Computed properties of Rb2AgInBr3Cl3 (Fmm2)

Rb2AgInBr3Cl3 was built from Cs2AgInBr6 (Fm-3m) by replacing Cs by Rb, then replacing 50% of the Br by Cl in an ordered pattern.

PBEsol: plane-wave DFT (VASP), gave the structure
PET-MAD-S 1.6: machine-learned potential, relaxed for itself
SCAN: meta-GGA DFT (VASP), at the PBEsol geometry

Computing times, on virtual CPUs of a shared server
Method | k-points | One run
PBEsol (VASP) | 5×5×5 | 5.5 min on 1 CPU
SCAN (VASP) | 5×5×5 | 11 min on 2 CPUs
PET-MAD-S 1.6 | n/a | under 1 s on 1 CPU
One run is the wall time to compute the 10-atom cell from scratch, at fixed geometry with those k-points, plus any analysis of its bands, orbitals and charges, which differs between methods.

A machine-learned potential finds that this structure, once disturbed, distorts and gains at least 10 meV per atom. The formation energy's elemental references include the Br2 molecule.

The crystal is orthorhombic (Fmm2). Its primitive cell in extended XYZ format, in Å:
10
Lattice="-3.8387 -3.8387 5.1495 -3.7478 3.7478 5.1495 -7.5866 -0.0909 0" pbc="T T T"
Br -5.699 -1.978 5.149
Br -5.625 1.833 5.149
Br -9.511 -2.052 5.149
Cl -7.556 -0.122 2.525
Cl -9.517 1.839 5.149
Cl -7.556 -0.122 7.774
Ag -7.661 -0.017 5.149
In -11.31 3.633 5.149
Rb -11.383 -0.133 7.724
Rb -3.797 -0.042 2.575

At 0 K, PET-MAD-S 1.6 finds it unstable, with imaginary vibration at the zone centre (down to 50i cm⁻¹).

Property | PBEsol | PET-MAD-S 1.6 | SCAN
Band gap (eV) | 0.33 | n/a | 0.87
Formation energy (eV/atom) | −1.313 | −1.538 | n/a
Volume per atom (Å³) | 29.63 | 30.61 | n/a
Harmonic-mean electron mass (m_e) | 0.203 | n/a | n/a

In PBEsol the gap is direct; the valence edge is mainly Br p and Ag d; the conduction edge is mainly In s and Ag s.